BaIrNiAu (R3m)

This crystal was modelled from BaIrNiCu (R3m) by replacing Cu by Au.

Our DFT code relaxed the cell in r2SCAN, with our DFT code's soft PAW datasets, plane waves to 500 eV, Gaussian smearing of 0.1 eV. A copy was also relaxed with the hybrid HSE06 (our DFT code).

Computing times, on virtual CPUs of a shared AMD EPYC server
Method | k-points | One run
r2SCAN (our DFT code) | 10×10×10 | 94 s on 1 CPU
rMS-RPBEl (VASP) | 10×10×10 | not given
r2SCAN+rVV10 (our DFT code) | 10×10×10 | 58 s on 1 CPU
HSE06 (our DFT code) | 8×8×8 | 55 s on 6 CPUs
HSE12+SOC (our DFT code) | 8×8×8 | 3.9 min on 16 CPUs
PBEsol+DMFT (w2dynamics) | 10×10×10 | not given
One run is the wall time to compute the 4-atom cell from scratch, at fixed geometry with those k-points, plus any analysis of its bands, orbitals and charges, which differs between methods. DMFT's k-points and times are for primitive cells, which can have fewer atoms, and one run covers its bands and all the iterations of its loop.

The properties listed below are for a state with no moment on Ni. The plasma energy is the unscreened one, from the bands' slopes on the Fermi surface, which was sampled on a fine grid of its own, and not on the k-mesh. It is not the plasmon's energy, which is shifted by transitions between bands. Among metals that have been measured, Drude fits to optical data mostly come within 10% of such values for simple and noble metals. They are up to about 40% lower for transition metals and their compounds, and lower still for strongly correlated ones. The mean over directions is a root mean square, and can be far from the value in any one direction: here the values in the basal plane and along c differ by a factor of up to 2.2. Spin-orbit coupling can matter with Au and Ir: in tests on metals with 5d elements, it lowered the plasma energy by 5% typically and 17% at most. The resistivity is only the part that phonons cause in a perfect, ordered crystal, by the Boltzmann equation with harmonic phonons and no thermal expansion. In tests, half of 74 compounds measured 1.1 to 2 times r2SCAN's value, or 1.2 to 2.1 times PBEsol's, in part from their defects. A quarter measured more, carbides often several times as much, and a few about a third less than was computed. Spin-orbit coupling is left out, and can matter with Au or Ir: in tests with Ta, W, Re, Ir and Pt, leaving it out put the resistivity 4 to 36% low. The mean over directions is the inverse of the mean conductivity, and is near a polycrystal's value. HSE06 tends to make a metal's bands too wide and its moments too large, so a GGA is often nearer to measurement.

Trigonal, R3m (No. 160, hexagonal axes), with a = 4.413 Å, c = 16.397 Å
Ni 3a (0, 0, 0.1840)
Au 3a (0, 0, 0.8112)
Ba 3a (0, 0, 0.0013)
Ir 3a (0, 0, 0.5087)

At 0 K, r2SCAN finds no imaginary vibration in a supercell of 256 atoms.

Property | r2SCAN | HSE06
Formation energy (eV/atom) | −0.166 | −0.107
Volume per atom (Å³) | 23.04 | 23.03
Resistivity from phonons at 300 K (mean over directions), in μΩ cm | 20.7 | n/a
Drude plasma energy (mean over directions), in eV | 3.22 | n/a

It has no band gap in r2SCAN, and the states at the Fermi level are mainly Ir d and Ni d. It has none in HSE06 or HSE12+SOC either. Local-orbital LDA in the program SIESTA disagrees on the volume per atom, giving 21.34 Å³. Dynamical mean-field theory (PBEsol+DMFT in w2dynamics; U = 8.5 eV and J = 0.93 eV on Ni d) describes the paramagnet at 600 K. Such results depend on U and J. The paramagnet is a Fermi liquid. It has a mass enhancement of 1.3 and no large unscreened d moment.